Relaxed structures: Y3IrNi2Al3

One point defect at a time was put into Y3IrNi2Al3: Al vacancy; Ni-on-Y antisite; Al interstitial. The perfect cell has 27 atoms. Its lattice was held, and the atoms relaxed.

Y3IrNi2Al3 (P31m), relaxed in r2SCAN:
{"group": "P31m", "cell": {"a": 7.033, "c": 3.904}, "sites": [["Al", "3c", 0, 0.238, 0.5], ["Ir", "1a", 0, 0, 0.0001], ["Ni", "2b", "1/3", "2/3", 0.5], ["Y", "3c", 0, 0.579, 0.9999]]}

Y3IrNi2Al3 (started in P31m), relaxed in PBEsol:
{"group": "P-62m", "cell": {"a": 6.978, "c": 3.874}, "sites": [["Al", "3g", 0, 0.7586, 0.5], ["Ir", "1a", 0, 0, 0], ["Ni", "2d", "1/3", "2/3", 0.5], ["Y", "3f", 0, 0.4204, 0]]}

A neutral Al vacancy in Y3IrNi2Al3 (P31m), 27-atom cell, relaxed in r2SCAN:
26
Lattice="7.0326 0 3.9042 -3.5163 6.0904 3.9042 -3.5163 -6.0904 3.9042" pbc="T T T"
Al 0.81 -1.429 1.904
Al -1.621 0 1.857
Al 0.81 1.429 1.904
Y -1.476 -2.486 3.878
Ir -0.009 0 3.898
Y 2.897 0 3.869
Y -1.476 2.486 3.878
Ni 3.548 -1.972 5.813
Ni 3.548 1.972 5.813
Ni -0.266 -3.851 5.906
Ni -3.461 -2.069 5.861
Al 0.799 -1.391 5.934
Al -1.654 0 5.939
Al 0.799 1.391 5.934
Ni -3.461 2.069 5.861
Ni -0.266 3.851 5.906
Ir -6.883 0 7.649
Y 2.058 -3.619 7.685
Y 2.058 3.619 7.685
Y 2.98 0 7.808
Y -1.502 -2.519 7.94
Y -4.046 0 7.902
Y -1.502 2.519 7.94
Ir 0.04 0 7.97
Al 0.974 -1.533 9.718
Al 0.974 1.533 9.718

A neutral Al vacancy in Y3IrNi2Al3 (P31m), 27-atom cell, relaxed in PBEsol:
26
Lattice="6.9777 0 3.8744 -3.4888 6.0429 3.8744 -3.4888 -6.0429 3.8744" pbc="T T T"
Al 0.811 -1.437 1.888
Al -1.632 0 1.857
Al 0.811 1.437 1.888
Y 2.888 0 3.835
Y -1.46 -2.466 3.855
Ir 0.003 0 3.871
Y -1.46 2.466 3.855
Ni -3.44 -2.044 5.812
Ni 3.512 -1.961 5.776
Ni -3.44 2.044 5.812
Ni 3.512 1.961 5.776
Ni -0.235 -3.836 5.856
Al 0.811 -1.397 5.891
Al -1.661 0 5.883
Al 0.811 1.397 5.891
Ni -0.235 3.836 5.856
Y 2.042 -3.596 7.631
Y 2.042 3.596 7.631
Y -4.017 0 7.833
Y 2.946 0 7.753
Y -1.492 -2.506 7.867
Ir 0.013 0 7.91
Y -1.492 2.506 7.867
Al 0.963 -1.542 9.645
Al 0.963 1.542 9.645
Ir 0.127 0 11.466

A neutral Ni-on-Y antisite in Y3IrNi2Al3 (P31m), 27-atom cell, relaxed in r2SCAN:
27
Lattice="7.0326 0 3.9042 -3.5163 6.0904 3.9042 -3.5163 -6.0904 3.9042" pbc="T T T"
Al -1.613 0 1.854
Y -1.377 -2.465 3.898
Ir 0.042 0 3.862
Y 2.892 0 3.915
Y -1.377 2.465 3.898
Al -2.643 -4.742 5.647
Al -2.643 4.742 5.647
Ni -0.131 -4.066 5.753
Ni -0.131 4.066 5.753
Ni -3.404 -2.081 5.864
Ni 3.571 -1.952 5.872
Ni 3.571 1.952 5.872
Ni -3.404 2.081 5.864
Al 0.776 -1.378 5.959
Al 0.776 1.378 5.959
Al -1.754 0 6.109
Y 2.039 -3.544 7.714
Y 2.039 3.544 7.714
Y 3.069 0 7.805
Y -1.45 -2.593 7.903
Y -1.45 2.593 7.903
Ir 0.049 0 8.076
Ni -4.453 0 8.268
Al -2.109 0 9.431
Al 1.166 -1.444 9.867
Al 1.166 1.444 9.867
Ir -0.253 0 11.37

A neutral Ni-on-Y antisite in Y3IrNi2Al3 (P31m), 27-atom cell, relaxed in PBEsol:
27
Lattice="6.9777 0 3.8744 -3.4888 6.0429 3.8744 -3.4888 -6.0429 3.8744" pbc="T T T"
Al -1.617 0 1.847
Ir 0.061 0 3.824
Y -1.358 -2.432 3.87
Y 2.883 0 3.894
Y -1.358 2.432 3.87
Al -2.6 -4.692 5.588
Al -2.6 4.692 5.588
Ni -0.125 -4.006 5.714
Ni -0.125 4.006 5.714
Ni -3.369 -2.073 5.832
Ni 3.545 -1.95 5.838
Ni 3.545 1.95 5.838
Ni -3.369 2.073 5.832
Al 0.777 -1.378 5.919
Al 0.777 1.378 5.919
Al -1.801 0 6.109
Y 2.023 -3.518 7.662
Y 2.023 3.518 7.662
Y 3.044 0 7.756
Y -1.434 -2.579 7.851
Y -1.434 2.579 7.851
Ir 0.048 0 8.019
Ni -4.426 0 8.068
Al -2.135 0 9.33
Al 1.167 -1.445 9.809
Al 1.167 1.445 9.809
Ir -0.285 0 11.271
